Relaxed structures: MoCu

The crystal structure of MoCu was changed from Pmma to CsCl type, Pnma or CuPt type. The composition was held, and the atoms and the lattice relaxed within each structure's symmetry.

MoCu (Pmma), unstable to distortion according to a learned potential, relaxed in vdW-DF3-opt1 (Quantum ESPRESSO):
{"group": "Pmma", "cell": {"a": 4.363, "b": 2.603, "c": 4.733}, "sites": [["Cu", "2f", 0.25, 0.5, 0.3545], ["Mo", "2e", 0.25, 0, 0.8435]]}

MoCu (Pm-3m), unstable to distortion according to a learned potential, relaxed in r2SCAN (our DFT code):
{"group": "Pm-3m", "cell": {"a": 3.01}, "sites": [["Cu", "1a", 0, 0, 0], ["Mo", "1b", 0.5, 0.5, 0.5]]}

MoCu (Pm-3m), unstable to distortion according to a learned potential, relaxed in PBEsol (our DFT code):
{"group": "Pm-3m", "cell": {"a": 2.995}, "sites": [["Cu", "1a", 0, 0, 0], ["Mo", "1b", 0.5, 0.5, 0.5]]}

MoCu (Pm-3m), unstable to distortion according to a learned potential, relaxed in vdW-DF3-opt1 (Quantum ESPRESSO):
{"group": "Pm-3m", "cell": {"a": 2.999}, "sites": [["Cu", "1a", 0, 0, 0], ["Mo", "1b", 0.5, 0.5, 0.5]]}

MoCu (Pnma), relaxed in r2SCAN (our DFT code):
{"group": "Pnma", "cell": {"a": 9.644, "b": 4.278, "c": 5.287}, "sites": [["Cu", "4c", 0.0819, 0.25, 0.7887], ["Cu", "4c", 0.1578, 0.75, 0.009], ["Mo", "4c", 0.0697, 0.25, 0.2952], ["Mo", "4c", 0.1806, 0.75, 0.5148]]}

MoCu (Pnma), relaxed in PBEsol (our DFT code):
{"group": "Pnma", "cell": {"a": 9.575, "b": 4.261, "c": 5.256}, "sites": [["Cu", "4c", 0.0821, 0.25, 0.7876], ["Cu", "4c", 0.1581, 0.75, 0.0105], ["Mo", "4c", 0.0702, 0.25, 0.294], ["Mo", "4c", 0.1807, 0.75, 0.5172]]}

MoCu (Pnma), relaxed in vdW-DF3-opt1 (Quantum ESPRESSO):
{"group": "Pnma", "cell": {"a": 9.594, "b": 4.266, "c": 5.265}, "sites": [["Cu", "4c", 0.082, 0.25, 0.7876], ["Cu", "4c", 0.1579, 0.75, 0.0099], ["Mo", "4c", 0.0706, 0.25, 0.2937], ["Mo", "4c", 0.1806, 0.75, 0.5167]]}

MoCu (R-3m), unstable to distortion according to a learned potential, relaxed in r2SCAN (our DFT code):
{"group": "R-3m", "cell": {"a": 2.653, "c": 13.648}, "sites": [["Cu", "3a", 0, 0, 0], ["Mo", "3b", 0, 0, 0.5]]}

MoCu (R-3m), unstable to distortion according to a learned potential, relaxed in vdW-DF3-opt1 (Quantum ESPRESSO):
{"group": "R-3m", "cell": {"a": 2.646, "c": 13.548}, "sites": [["Cu", "3a", 0, 0, 0], ["Mo", "3b", 0, 0, 0.5]]}
